Crystal record: Na2NiVO4 (C2/m)

The starting structure is that of LiVO2 (R-3m), with Li replaced by Na and half of the V replaced by Ni in one ordered arrangement.

PBE: plane-wave DFT (VASP), gave the structure
SevenNet-0: machine-learned potential, relaxed for itself
LDA: plane-wave DFT (Quantum ESPRESSO), at the PBE geometry

Computing times, on virtual CPUs of a shared server
Method | k-points | One run
PBE (VASP) | 12×12×7 | not given
LDA (Quantum ESPRESSO) | 12×12×7 | 11 min on 16 CPUs
SevenNet-0 | n/a | under 1 s on 1 CPU
One run is the wall time to compute the 8-atom cell from scratch, at fixed geometry with those k-points, plus any analysis of its bands, orbitals and charges, which differs between methods.

The spins were started parallel, and another order may lie lower.

Property | Method and value
Band gap (eV) | PBE gives 0.04, LDA gives 0.00
Formation energy (eV/atom) | PBE gives −1.700
Spin moment per atom (μB) | PBE gives 0.37, LDA gives 0.25
Volume per atom (Å³) | PBE gives 10.52, SevenNet-0 gives 10.60
Bulk modulus (GPa) | SevenNet-0 gives 102

The PBE gap is so narrow that the bands may be crossed or inverted.

At 0 K, SevenNet-0 finds no imaginary vibration in a supercell of 64 atoms.

{"space_group": "C2/m (No. 12)", "abc_angstrom": [10.814, 3.047, 5.178], "angles": [90, 99.52, 90], "sites": [["O", "4i", 0.1013, 0, 0.8852], ["O", "4i", 0.5976, 0, 0.3433], ["Na", "4i", 0.2567, 0, 0.2564], ["V", "2b", 0, 0.5, 0], ["Ni", "2c", 0, 0, 0.5]]}

Na has 6 O at 2.33 to 2.40 Å; V has 6 O at 1.91 to 2.02 Å; Ni has 6 O at 2.09 to 2.11 Å.